Relaxed structures: ReO3

The crystal structure of ReO3 was changed from Pm-3m to P6322, R-3c or Im-3. The composition was held, and the atoms and the lattice relaxed within each structure's symmetry.

ReO3 (P6322), relaxed in PBEsol (GPAW):
{"group": "P6_322", "cell": {"a": 4.844, "c": 4.441}, "sites": [["O", "6g", 0, 0.3743, 0], ["Re", "2c", "1/3", "2/3", 0.25]]}
